Relaxed structures: TiTa3W2N6

One point defect at a time was put into TiTa3W2N6: N vacancy (site 1 of 6); W vacancy (site 1 of 2). The perfect cell has 48 atoms. Its lattice was held, and the atoms relaxed.

TiTa3W2N6 (P3m1), spin-polarized, relaxed in PBEsol:
{"group": "P3m1", "cell": {"a": 2.899, "c": 16.937}, "sites": [["N", "1c", "2/3", "1/3", 0.1667], ["N", "1c", "2/3", "1/3", 0.3358], ["N", "1c", "2/3", "1/3", 0.5008], ["N", "1c", "2/3", "1/3", 0.6651], ["N", "1c", "2/3", "1/3", 0.8336], ["N", "1c", "2/3", "1/3", 0.9979], ["Ta", "1a", 0, 0, 0.0797], ["Ta", "1a", 0, 0, 0.2501], ["Ta", "1a", 0, 0, 0.7523], ["Ti", "1a", 0, 0, 0.9161], ["W", "1a", 0, 0, 0.4187], ["W", "1a", 0, 0, 0.5833]]}

A neutral N vacancy (site 1 of 6) in TiTa3W2N6 (P3m1), 48-atom cell, spin-polarized, relaxed in r2SCAN:
{"group": "P3m1", "cell": {"a": 5.826, "c": 17.015}, "sites": [["N", "1a", 0, 0, 0.1675], ["N", "1a", 0, 0, 0.3367], ["N", "1a", 0, 0, 0.5008], ["N", "1a", 0, 0, 0.6642], ["N", "1a", 0, 0, 0.8338], ["N", "3d", 0.0001, 0.5, 0.167], ["N", "3d", 0.0001, 0.5, 0.6645], ["N", "3d", 0.0002, 0.5001, 0.3359], ["N", "3d", 0.0007, 0.5004, 0.8328], ["N", "3d", 0.0028, 0.5014, 0.9988], ["N", "3d", 0.5003, 0.0007, 0.5007], ["Ta", "1c", "2/3", "1/3", 0.0798], ["Ta", "1c", "2/3", "1/3", 0.251], ["Ta", "1c", "2/3", "1/3", 0.7518], ["Ta", "3d", 0.1662, 0.3324, 0.7517], ["Ta", "3d", 0.1664, 0.3328, 0.2506], ["Ta", "3d", 0.1676, 0.3352, 0.0811], ["Ti", "1c", "2/3", "1/3", 0.9162], ["Ti", "3d", 0.1715, 0.343, 0.9144], ["W", "1c", "2/3", "1/3", 0.4191], ["W", "1c", "2/3", "1/3", 0.5832], ["W", "3d", 0.1669, 0.3337, 0.5829], ["W", "3d", 0.1672, 0.3344, 0.419]]}

A neutral N vacancy (site 1 of 6) in TiTa3W2N6 (P3m1), 48-atom cell, spin-polarized, relaxed in PBEsol:
{"group": "P3m1", "cell": {"a": 5.798, "c": 16.937}, "sites": [["N", "1b", "1/3", "2/3", 0.1667], ["N", "1b", "1/3", "2/3", 0.3362], ["N", "1b", "1/3", "2/3", 0.501], ["N", "1b", "1/3", "2/3", 0.6648], ["N", "1b", "1/3", "2/3", 0.8347], ["N", "3d", 0.3329, 0.1665, 0.5007], ["N", "3d", 0.3334, 0.1667, 0.8332], ["N", "3d", 0.3336, 0.1668, 0.1666], ["N", "3d", 0.3336, 0.1668, 0.6649], ["N", "3d", 0.3337, 0.1668, 0.3356], ["N", "3d", 0.3354, 0.1677, 0.9984], ["Ta", "1a", 0, 0, 0.0798], ["Ta", "1a", 0, 0, 0.2509], ["Ta", "1a", 0, 0, 0.7518], ["Ta", "3d", 0.0004, 0.5002, 0.2504], ["Ta", "3d", 0.001, 0.5005, 0.7519], ["Ta", "3d", 0.5008, 0.0016, 0.0808], ["Ti", "1a", 0, 0, 0.9161], ["Ti", "3d", 0.5047, 0.0093, 0.9146], ["W", "1a", 0, 0, 0.4192], ["W", "1a", 0, 0, 0.5834], ["W", "3d", 0.5, 0.0001, 0.5831], ["W", "3d", 0.5004, 0.0008, 0.4189]]}

A neutral W vacancy (site 1 of 2) in TiTa3W2N6 (P3m1), 48-atom cell, spin-polarized, relaxed in r2SCAN:
{"group": "P3m1", "cell": {"a": 5.826, "c": 17.015}, "sites": [["N", "1b", "1/3", "2/3", 0.1663], ["N", "1b", "1/3", "2/3", 0.3395], ["N", "1b", "1/3", "2/3", 0.4981], ["N", "1b", "1/3", "2/3", 0.6622], ["N", "1b", "1/3", "2/3", 0.8328], ["N", "1b", "1/3", "2/3", 0.9978], ["N", "3d", 0.3323, 0.1662, 0.1675], ["N", "3d", 0.3326, 0.1663, 0.9981], ["N", "3d", 0.333, 0.1665, 0.8325], ["N", "3d", 0.3333, 0.1666, 0.6634], ["N", "3d", 0.3363, 0.1681, 0.5034], ["N", "3d", 0.3434, 0.1717, 0.3356], ["Ta", "1a", 0, 0, 0.0819], ["Ta", "1a", 0, 0, 0.2575], ["Ta", "1a", 0, 0, 0.7507], ["Ta", "3d", 0.0004, 0.5002, 0.0809], ["Ta", "3d", 0.5, 0, 0.7515], ["Ta", "3d", 0.5024, 0.0049, 0.2509], ["Ti", "1a", 0, 0, 0.9168], ["Ti", "3d", 0.0002, 0.5001, 0.9166], ["W", "1a", 0, 0, 0.5778], ["W", "3d", 0.5002, 0.0003, 0.4171], ["W", "3d", 0.5025, 0.0049, 0.5824]]}

A neutral W vacancy (site 1 of 2) in TiTa3W2N6 (P3m1), 48-atom cell, spin-polarized, relaxed in PBEsol:
{"group": "P3m1", "cell": {"a": 5.798, "c": 16.937}, "sites": [["N", "1b", "1/3", "2/3", 0.1661], ["N", "1b", "1/3", "2/3", 0.3393], ["N", "1b", "1/3", "2/3", 0.4979], ["N", "1b", "1/3", "2/3", 0.6626], ["N", "1b", "1/3", "2/3", 0.8334], ["N", "1b", "1/3", "2/3", 0.9978], ["N", "3d", 0.3322, 0.1661, 0.1673], ["N", "3d", 0.3325, 0.1662, 0.9982], ["N", "3d", 0.333, 0.1665, 0.833], ["N", "3d", 0.3332, 0.1666, 0.6638], ["N", "3d", 0.3355, 0.1678, 0.5028], ["N", "3d", 0.3428, 0.1714, 0.3356], ["Ta", "1a", 0, 0, 0.0816], ["Ta", "1a", 0, 0, 0.2571], ["Ta", "1a", 0, 0, 0.7508], ["Ta", "3d", 0.0003, 0.5002, 0.0807], ["Ta", "3d", 0.5, 0.0001, 0.7517], ["Ta", "3d", 0.5023, 0.0046, 0.2508], ["Ti", "1a", 0, 0, 0.9165], ["Ti", "3d", 0.0001, 0.5, 0.9165], ["W", "1a", 0, 0, 0.5779], ["W", "3d", 0.5007, 0.0014, 0.4173], ["W", "3d", 0.5023, 0.0047, 0.5825]]}
